Relaxed structures: Cu2ZnGeTe4

Biaxial strain was applied to Cu2ZnGeTe4 in the (001) plane. Positive strain is tensile. The atoms and the rest of the lattice relaxed, so that the only stress is the imposed one.

Cu2ZnGeTe4 (I-4), relaxed in AM05 (VASP):
{"group": "I-4", "cell": {"a": 5.994, "c": 11.947}, "sites": [["Cu", "2a", 0, 0, 0], ["Cu", "2c", 0, 0.5, 0.25], ["Ge", "2b", 0, 0, 0.5], ["Te", "8g", 0.2367, 0.7502, 0.1267], ["Zn", "2d", 0, 0.5, 0.75]]}

Cu2ZnGeTe4 (I-4), -1.6% biaxial strain in the (001) plane, relaxed in r2SCAN (our DFT code):
{"group": "I-4", "cell": {"a": 5.925, "c": 12.203}, "sites": [["Cu", "2a", 0, 0, 0], ["Cu", "2c", 0, 0.5, 0.25], ["Ge", "2b", 0, 0, 0.5], ["Te", "8g", 0.2385, 0.7494, 0.1259], ["Zn", "2d", 0, 0.5, 0.75]]}

Cu2ZnGeTe4 (I-4), -1.6% biaxial strain in the (001) plane, relaxed in PBEsol (our DFT code):
{"group": "I-4", "cell": {"a": 5.88, "c": 12.132}, "sites": [["Cu", "2a", 0, 0, 0], ["Cu", "2c", 0, 0.5, 0.25], ["Ge", "2b", 0, 0, 0.5], ["Te", "8g", 0.2355, 0.7512, 0.1266], ["Zn", "2d", 0, 0.5, 0.75]]}

Cu2ZnGeTe4 (I-4), -1.6% biaxial strain in the (001) plane, relaxed in LDA (CP2K):
{"group": "I-4", "cell": {"a": 5.858, "c": 12.073}, "sites": [["Cu", "2a", 0, 0, 0], ["Cu", "2c", 0, 0.5, 0.25], ["Ge", "2b", 0, 0, 0.5], ["Te", "8g", 0.237, 0.7509, 0.1265], ["Zn", "2d", 0, 0.5, 0.75]]}

Cu2ZnGeTe4 (I-4), -0.8% biaxial strain in the (001) plane, relaxed in r2SCAN (our DFT code):
{"group": "I-4", "cell": {"a": 5.974, "c": 12.099}, "sites": [["Cu", "2a", 0, 0, 0], ["Cu", "2c", 0, 0.5, 0.25], ["Ge", "2b", 0, 0, 0.5], ["Te", "8g", 0.2389, 0.7491, 0.1261], ["Zn", "2d", 0, 0.5, 0.75]]}

Cu2ZnGeTe4 (I-4), -0.8% biaxial strain in the (001) plane, relaxed in PBEsol (our DFT code):
{"group": "I-4", "cell": {"a": 5.928, "c": 12.018}, "sites": [["Cu", "2a", 0, 0, 0], ["Cu", "2c", 0, 0.5, 0.25], ["Ge", "2b", 0, 0, 0.5], ["Te", "8g", 0.2358, 0.751, 0.1267], ["Zn", "2d", 0, 0.5, 0.75]]}

Cu2ZnGeTe4 (I-4), -0.8% biaxial strain in the (001) plane, relaxed in LDA (CP2K):
{"group": "I-4", "cell": {"a": 5.905, "c": 11.961}, "sites": [["Cu", "2a", 0, 0, 0], ["Cu", "2c", 0, 0.5, 0.25], ["Ge", "2b", 0, 0, 0.5], ["Te", "8g", 0.2373, 0.7507, 0.1267], ["Zn", "2d", 0, 0.5, 0.75]]}

Cu2ZnGeTe4 (I-4), +0.8% biaxial strain in the (001) plane, relaxed in r2SCAN (our DFT code):
{"group": "I-4", "cell": {"a": 6.07, "c": 11.886}, "sites": [["Cu", "2a", 0, 0, 0], ["Cu", "2c", 0, 0.5, 0.25], ["Ge", "2b", 0, 0, 0.5], ["Te", "8g", 0.2397, 0.7486, 0.1264], ["Zn", "2d", 0, 0.5, 0.75]]}

Cu2ZnGeTe4 (I-4), +0.8% biaxial strain in the (001) plane, relaxed in PBEsol (our DFT code):
{"group": "I-4", "cell": {"a": 6.023, "c": 11.796}, "sites": [["Cu", "2a", 0, 0, 0], ["Cu", "2c", 0, 0.5, 0.25], ["Ge", "2b", 0, 0, 0.5], ["Te", "8g", 0.2365, 0.7505, 0.127], ["Zn", "2d", 0, 0.5, 0.75]]}

Cu2ZnGeTe4 (I-4), +0.8% biaxial strain in the (001) plane, relaxed in LDA (CP2K):
{"group": "I-4", "cell": {"a": 6.001, "c": 11.741}, "sites": [["Cu", "2a", 0, 0, 0], ["Cu", "2c", 0, 0.5, 0.25], ["Ge", "2b", 0, 0, 0.5], ["Te", "8g", 0.2378, 0.7504, 0.1269], ["Zn", "2d", 0, 0.5, 0.75]]}

Cu2ZnGeTe4 (I-4), +1.6% biaxial strain in the (001) plane, relaxed in r2SCAN (our DFT code):
{"group": "I-4", "cell": {"a": 6.118, "c": 11.779}, "sites": [["Cu", "2a", 0, 0, 0], ["Cu", "2c", 0, 0.5, 0.25], ["Ge", "2b", 0, 0, 0.5], ["Te", "8g", 0.2401, 0.7484, 0.1265], ["Zn", "2d", 0, 0.5, 0.75]]}

Cu2ZnGeTe4 (I-4), +1.6% biaxial strain in the (001) plane, relaxed in PBEsol (our DFT code):
{"group": "I-4", "cell": {"a": 6.071, "c": 11.683}, "sites": [["Cu", "2a", 0, 0, 0], ["Cu", "2c", 0, 0.5, 0.25], ["Ge", "2b", 0, 0, 0.5], ["Te", "8g", 0.2368, 0.7503, 0.1272], ["Zn", "2d", 0, 0.5, 0.75]]}

Cu2ZnGeTe4 (I-4), +1.6% biaxial strain in the (001) plane, relaxed in AM05 (VASP):
{"group": "I-4", "cell": {"a": 6.091, "c": 11.727}, "sites": [["Cu", "2a", 0, 0, 0], ["Cu", "2c", 0, 0.5, 0.25], ["Ge", "2b", 0, 0, 0.5], ["Te", "8g", 0.2375, 0.7496, 0.127], ["Zn", "2d", 0, 0.5, 0.75]]}

Cu2ZnGeTe4 (I-4), +1.6% biaxial strain in the (001) plane, relaxed in LDA (CP2K):
{"group": "I-4", "cell": {"a": 6.048, "c": 11.629}, "sites": [["Cu", "2a", 0, 0, 0], ["Cu", "2c", 0, 0.5, 0.25], ["Ge", "2b", 0, 0, 0.5], ["Te", "8g", 0.2382, 0.7501, 0.1271], ["Zn", "2d", 0, 0.5, 0.75]]}

Cu2ZnGeTe4 (I-4), +1.6% biaxial strain in the (001) plane, other dimensions held, relaxed in r2SCAN (our DFT code):
{"group": "I-4", "cell": {"a": 6.118, "c": 11.995}, "sites": [["Cu", "2a", 0, 0, 0], ["Cu", "2c", 0, 0.5, 0.25], ["Ge", "2b", 0, 0, 0.5], ["Te", "8g", 0.24, 0.7483, 0.1263], ["Zn", "2d", 0, 0.5, 0.75]]}

Cu2ZnGeTe4 (I-4), +1.6% biaxial strain in the (001) plane, other dimensions held, relaxed in PBEsol (our DFT code):
{"group": "I-4", "cell": {"a": 6.071, "c": 11.91}, "sites": [["Cu", "2a", 0, 0, 0], ["Cu", "2c", 0, 0.5, 0.25], ["Ge", "2b", 0, 0, 0.5], ["Te", "8g", 0.2365, 0.7501, 0.1269], ["Zn", "2d", 0, 0.5, 0.75]]}

Cu2ZnGeTe4 (I-4), +1.6% biaxial strain in the (001) plane, other dimensions held, relaxed in LDA (CP2K):
{"group": "I-4", "cell": {"a": 6.048, "c": 11.854}, "sites": [["Cu", "2a", 0, 0, 0], ["Cu", "2c", 0, 0.5, 0.25], ["Ge", "2b", 0, 0, 0.5], ["Te", "8g", 0.2378, 0.7502, 0.1269], ["Zn", "2d", 0, 0.5, 0.75]]}
